Relaxed structures: ScTaS4

In ScTaS4, one S atom in 16 (next to 2 Sc and 1 Ta) was replaced by P, As or Bi. All runs used one cell of 24 atoms, in which the atoms and the lattice relaxed.

ScTaS4 (P2/m), relaxed in rev-vdW-DF2 (Quantum ESPRESSO):
{"group": "P2/m", "cell": {"a": 5.726, "b": 3.52, "c": 6.193, "beta": 90.04}, "sites": [["S", "2m", 0.2531, 0, 0.3439], ["S", "2n", 0.2502, 0.5, 0.8173], ["Sc", "1a", 0, 0, 0], ["Ta", "1f", 0, 0.5, 0.5]]}

P substituting for S (next to 2 Sc and 1 Ta) in ScTaS4 (P2/m), 1 in 16, relaxed in r2SCAN+D3(BJ) (VASP):
24
Lattice="-6.1535 0 -5.6549 6.2948 0 -5.6763 0.0707 -7.0721 -5.6656" pbc="T T T"
Sc 0.205 -7.059 -16.973
S -2 -7.063 -12.75
P 1.298 -5.304 -12.842
Ta 3.147 -5.304 -11.382
Ta -2.989 -5.304 -11.298
Sc 0.137 -3.521 -11.307
S -3.93 -7.066 -9.885
S -1 -5.304 -9.912
S 5.247 -5.304 -9.921
S -3.93 -3.542 -9.885
S 2.292 -3.531 -9.917
S -1.007 -1.768 -9.901
S 1.222 -5.304 -7.079
S -2.057 -3.516 -7.08
S 4.153 -3.545 -7.095
S -5.006 -1.765 -7.065
S 1.218 -1.771 -7.076
S 4.167 -0.02 -7.091
Ta -3.026 -1.769 -5.694
Ta 3.198 -1.767 -5.705
Sc 0.064 -3.549 -5.642
Sc 0.066 -0.015 -5.641
S 2.222 -0.005 -4.251
S -1.077 -1.768 -4.235

P substituting for S (next to 2 Sc and 1 Ta) in ScTaS4 (P2/m), 1 in 16, relaxed in rev-vdW-DF2 (Quantum ESPRESSO):
24
Lattice="-6.136 0 -5.6512 6.2593 0 -5.6534 0.0616 -7.0384 -5.6523" pbc="T T T"
P 1.271 -5.279 -12.841
S -1.997 -7.032 -12.748
Ta 3.128 -5.279 -11.357
Sc 6.311 -7.027 -11.286
Ta -2.984 -5.279 -11.294
Sc 0.12 -3.506 -11.28
S -1.01 -5.279 -9.87
S 5.209 -5.279 -9.87
S 2.259 -3.516 -9.864
S -1.011 -1.761 -9.858
S -3.941 -7.027 -9.844
S -3.941 -3.53 -9.844
S 1.2 -5.279 -7.083
S -2.051 -3.497 -7.089
S 4.139 -3.526 -7.097
S -4.998 -1.758 -7.077
S 1.199 -1.761 -7.078
S 4.146 -0.022 -7.09
Ta -3.033 -1.755 -5.668
Ta 3.165 -1.764 -5.669
Sc 0.052 -3.531 -5.633
Sc 0.059 -0.013 -5.627
S -1.073 -1.758 -4.206
S 2.197 -0.003 -4.212

As substituting for S (next to 2 Sc and 1 Ta) in ScTaS4 (P2/m), 1 in 16, relaxed in r2SCAN+D3(BJ) (VASP):
24
Lattice="-6.1403 0 -5.667 6.3175 0 -5.7274 0.0886 -7.0694 -5.6972" pbc="T T T"
As 1.311 -5.302 -13.026
S -1.963 -7.065 -12.802
Sc 6.402 -7.06 -11.414
Ta -2.954 -5.302 -11.361
Ta 3.223 -5.302 -11.446
Sc 0.16 -3.505 -11.332
S 2.337 -7.063 -9.987
S -0.969 -5.302 -9.958
S 5.294 -5.302 -10.003
S 2.337 -3.541 -9.987
S -3.897 -7.06 -9.937
S -3.897 -3.544 -9.937
S -0.973 -1.751 -9.946
S 1.241 -5.302 -7.122
S -2.043 -3.509 -7.106
S 4.177 -3.54 -7.135
S -4.997 -1.779 -7.075
S 1.232 -1.756 -7.105
S 4.186 -0.025 -7.136
Sc 0.085 -3.544 -5.686
Ta -3.012 -1.763 -5.706
Ta 3.217 -1.772 -5.737
Sc 0.071 -0.029 -5.635
S -1.062 -1.783 -4.249

As substituting for S (next to 2 Sc and 1 Ta) in ScTaS4 (P2/m), 1 in 16, relaxed in rev-vdW-DF2 (Quantum ESPRESSO):
24
Lattice="-6.1238 0 -5.6644 6.2841 0 -5.707 0.0802 -7.033 -5.6857" pbc="T T T"
As 1.287 -5.275 -13.035
Ta -2.948 -5.275 -11.364
Ta 3.21 -5.275 -11.416
Sc 0.143 -3.487 -11.302
S 5.262 -5.275 -9.956
S -3.911 -7.014 -9.902
S 2.304 -7.026 -9.936
S -0.98 -5.275 -9.919
S -3.911 -3.535 -9.902
S 2.304 -3.524 -9.936
S -0.977 -1.74 -9.907
S 1.222 -5.275 -7.133
S -2.042 -3.491 -7.116
S 4.168 -3.517 -7.138
S -4.989 -1.776 -7.088
S 1.215 -1.74 -7.109
S -2.035 0.001 -7.117
S 4.162 -0.026 -7.137
Sc 0.073 -7.025 -5.686
Sc 0.073 -3.524 -5.686
Ta 3.185 -1.77 -5.699
Ta -3.019 -1.747 -5.678
Sc 0.063 -0.029 -5.616
S -1.057 -1.776 -4.221

Bi substituting for S (next to 2 Sc and 1 Ta) in ScTaS4 (P2/m), 1 in 16, relaxed in r2SCAN+D3(BJ) (VASP):
24
Lattice="-6.2044 0 -5.9731 6.4028 0 -6.0522 0.0992 -6.8804 -6.0126" pbc="T T T"
Bi 1.415 -5.16 -14.011
S 4.292 -6.863 -13.488
S -1.898 -6.876 -13.418
Ta -3.013 -5.16 -12.047
Ta 3.475 -5.16 -11.796
Sc 0.137 -6.868 -11.718
Sc 0.137 -3.452 -11.718
S 5.546 -5.16 -10.698
S -4.038 -3.408 -10.649
S 2.393 -6.859 -10.513
S 2.393 -3.462 -10.513
S -0.995 -1.619 -10.533
S -1.137 -5.16 -10.439
S 1.284 -5.16 -7.576
S -2.111 -3.458 -7.436
S 4.306 -3.444 -7.445
S -5.065 -2.049 -7.404
S 1.239 -1.391 -7.444
Sc 0.098 -3.384 -6.212
Ta 3.325 -1.753 -6.039
Ta -2.978 -1.687 -6
S -4.137 -0.032 -4.636
S -1.094 -1.821 -4.52
Sc -0.001 -0.056 -0.199

Bi substituting for S (next to 2 Sc and 1 Ta) in ScTaS4 (P2/m), 1 in 16, relaxed in rev-vdW-DF2 (Quantum ESPRESSO):
24
Lattice="-6.1765 0 -5.9714 6.3616 0 -6.0375 0.0926 -6.8635 -6.0045" pbc="T T T"
Bi 1.38 -5.148 -14.02
S 4.248 -6.839 -13.483
S -1.886 -6.861 -13.425
Ta -2.998 -5.148 -12.042
Ta 3.454 -5.148 -11.775
Sc 0.125 -6.861 -11.709
Sc 0.125 -3.435 -11.709
S 5.509 -5.148 -10.647
S -4.038 -3.409 -10.616
S 2.358 -6.846 -10.478
S 2.358 -3.45 -10.478
S -0.991 -1.614 -10.5
S -1.133 -5.148 -10.417
S 1.265 -5.148 -7.581
S 4.291 -3.434 -7.454
S 1.223 -1.405 -7.451
S -2.113 -3.457 -7.446
S -5.046 -2.027 -7.418
Sc 0.094 -3.378 -6.202
Ta 3.296 -1.753 -6.019
Ta -2.973 -1.679 -5.986
S -4.131 -0.023 -4.612
S -1.083 -1.818 -4.495
Sc 0.001 -0.053 -0.198
